Monoclinic Li11MgNi4Ag2 from first principles

Li11MgNi4Ag2 was derived from Mg6Ir2Ag (P-3m1) by replacing Ir by Ni, then replacing 91.7% of the Mg by Li in an ordered pattern.

Structure relaxed by PBEsol in a DFT program. Also run on that structure: the hybrid HSE06. Relaxed separately: the machine-learned potential MACE-MPA-0.

Computing times, on virtual CPUs of a shared AMD EPYC server
Method | k-points | One run
PBEsol | 7×7×7 | 3.9 min on 1 CPU
r2SCAN | 7×7×7 | 2.3 min on 2 CPUs
HSE06 | 7×7×7 | 1.9 min on 16 CPUs
MACE-MPA-0 | n/a | under 1 s on 1 CPU
One run is the wall time to compute the 18-atom cell from scratch, at fixed geometry with those k-points, plus any analysis of its bands, orbitals and charges, which differs between methods.

The properties listed below are for a state with no moment on Ni. HSE06 tends to make a metal's bands too wide and its moments too large, so a GGA is often nearer to measurement. The density of states is a broadened average over interpolated bands, and can be 20% or more from the value at the Fermi level itself.

The crystal is monoclinic (Cm). Its primitive cell in extended XYZ format, in Å:
18
Lattice="2.1542 3.7311 0 6.2809 -3.6263 0.1617 1.914 -3.5925 -7.7903" pbc="T T T"
Li 4.146 0.093 -5.193
Li 6.185 -3.571 -5.238
Li 4.032 0.16 -2.422
Li 6.302 -3.639 -2.238
Li 8.232 -4.753 -6.857
Li 6.233 -1.111 -6.87
Li 4.223 -2.438 -0.645
Li 2.055 1.301 -0.863
Li 1.968 -1.136 -4.416
Li 6.289 -1.144 -4.378
Li 8.268 -2.286 -3.319
Mg 4.127 -2.382 -3.309
Ag 4.133 0.101 -7.667
Ag 4.191 0.068 0.043
Ni 2.126 -1.228 -1.644
Ni 6.141 -1.058 -1.754
Ni 4.08 -2.355 -6.031
Ni 8.349 -2.333 -5.936

Property | PBEsol | HSE06 | MACE-MPA-0
Formation energy (eV/atom) | 0.065 | n/a | 0.014
Volume per atom (Å³) | 13.66 | n/a | 14.30
Bulk modulus (GPa) | n/a | n/a | 39
Density of states within 0.4 eV of E_F (states/eV per atom) | 0.39 | 0.26 | n/a

It has no band gap in PBEsol. It has none in HSE06 either.

At 0 K, MACE-MPA-0 finds no imaginary vibration in a supercell of 36 atoms. In PBEsol it is unstable against its elements.